Relaxed structures: In3GaTeSe3

The amount of Si in In3GaTeSe3 was varied, by putting it in place of one In atom (next to 1 In and 3 Se) in cells of 32 and 16 atoms. In each cell the atoms and the lattice relaxed.

In3GaTeSe3 (P3m1), relaxed in PBE+D3(BJ) (GPAW):
{"group": "P3m1", "cell": {"a": 4.04, "c": 16.576}, "sites": [["Ga", "1b", "1/3", "2/3", 0.9213], ["In", "1a", 0, 0, 0.409], ["In", "1a", 0, 0, 0.5763], ["In", "1b", "1/3", "2/3", 0.0795], ["Se", "1b", "1/3", "2/3", 0.332], ["Se", "1c", "2/3", "1/3", 0.1561], ["Se", "1c", "2/3", "1/3", 0.8569], ["Te", "1b", "1/3", "2/3", 0.6689]]}

Si substituting for In (next to 1 In and 3 Se) in In3GaTeSe3 (P3m1), 8.33% Si, relaxed in r2SCAN+D3(BJ) (our DFT code):
{"group": "P3m1", "cell": {"a": 8.057, "c": 16.851}, "sites": [["Ga", "1a", 0, 0, 0.9227], ["Ga", "3d", 0.501, 0.002, 0.9227], ["In", "1a", 0, 0, 0.0778], ["In", "1b", "1/3", "2/3", 0.562], ["In", "3d", 0.318, 0.159, 0.4112], ["In", "3d", 0.3214, 0.1607, 0.5753], ["In", "3d", 0.5009, 0.0019, 0.0784], ["Se", "1a", 0, 0, 0.3264], ["Se", "1c", "2/3", "1/3", 0.1559], ["Se", "1c", "2/3", "1/3", 0.8598], ["Se", "3d", 0.0301, 0.515, 0.345], ["Se", "3d", 0.1667, 0.3333, 0.1522], ["Se", "3d", 0.167, 0.334, 0.8623], ["Si", "1b", "1/3", "2/3", 0.4054], ["Te", "1a", 0, 0, 0.6736], ["Te", "3d", 0.0076, 0.5038, 0.6584]]}

Si substituting for In (next to 1 In and 3 Se) in In3GaTeSe3 (P3m1), 8.33% Si, relaxed in PBE+D3(BJ) (GPAW):
{"group": "P3m1", "cell": {"a": 8.06, "c": 16.513}, "sites": [["Ga", "1a", 0, 0, 0.92], ["Ga", "3d", 0.5013, 0.0026, 0.9202], ["In", "1a", 0, 0, 0.0783], ["In", "1b", "1/3", "2/3", 0.564], ["In", "3d", 0.3178, 0.1589, 0.4108], ["In", "3d", 0.3231, 0.1615, 0.5783], ["In", "3d", 0.5012, 0.0023, 0.0795], ["Se", "1a", 0, 0, 0.3224], ["Se", "1c", "2/3", "1/3", 0.1607], ["Se", "1c", "2/3", "1/3", 0.853], ["Se", "3d", 0.0286, 0.5143, 0.3409], ["Se", "3d", 0.1665, 0.333, 0.156], ["Se", "3d", 0.1671, 0.3343, 0.8565], ["Si", "1b", "1/3", "2/3", 0.404], ["Te", "1a", 0, 0, 0.6782], ["Te", "3d", 0.0089, 0.5045, 0.6642]]}

Si substituting for In (next to 1 In and 3 Se) in In3GaTeSe3 (P3m1), 16.7% Si, spin-polarized, relaxed in r2SCAN+D3(BJ) (our DFT code):
16
Lattice="2.0155 -3.4909 0 -4.0309 0 0 0 0 -33.2413" pbc="T T T"
Ga -2.015 -1.164 -32.13
Se 0 -2.327 -31.099
Te -2.015 -1.164 -27.742
In 0 0 -26.215
In 0 0 -23.441
Se -2.015 -1.164 -22.182
Se 0 -2.327 -19.061
In -2.015 -1.164 -17.812
Ga -2.015 -1.164 -15.193
Se 0 -2.327 -14.152
Te -2.015 -1.164 -10.793
In 0 0 -9.272
Si 0 0 -6.681
Se -2.015 -1.164 -5.88
Se 0 -2.327 -2.768
In -2.015 -1.164 -1.508

Si substituting for In (next to 1 In and 3 Se) in In3GaTeSe3 (P3m1), 16.7% Si, spin-polarized, relaxed in PBE+D3(BJ) (GPAW):
16
Lattice="2.0169 -3.4935 0 -4.0339 0 0 0 0 -32.6114" pbc="T T T"
Ga -2.017 -1.164 -31.479
Se 0 -2.329 -30.413
Te -2.017 -1.164 -27.292
In 0 0 -25.752
In 0 0 -22.98
Se -2.017 -1.164 -21.7
Se 0 -2.329 -18.769
In -2.017 -1.164 -17.497
Ga -2.017 -1.164 -14.873
Se 0 -2.329 -13.798
Te -2.017 -1.164 -10.671
In 0 0 -9.136
Si 0 0 -6.545
Se -2.017 -1.164 -5.72
Se 0 -2.329 -2.775
In -2.017 -1.164 -1.491
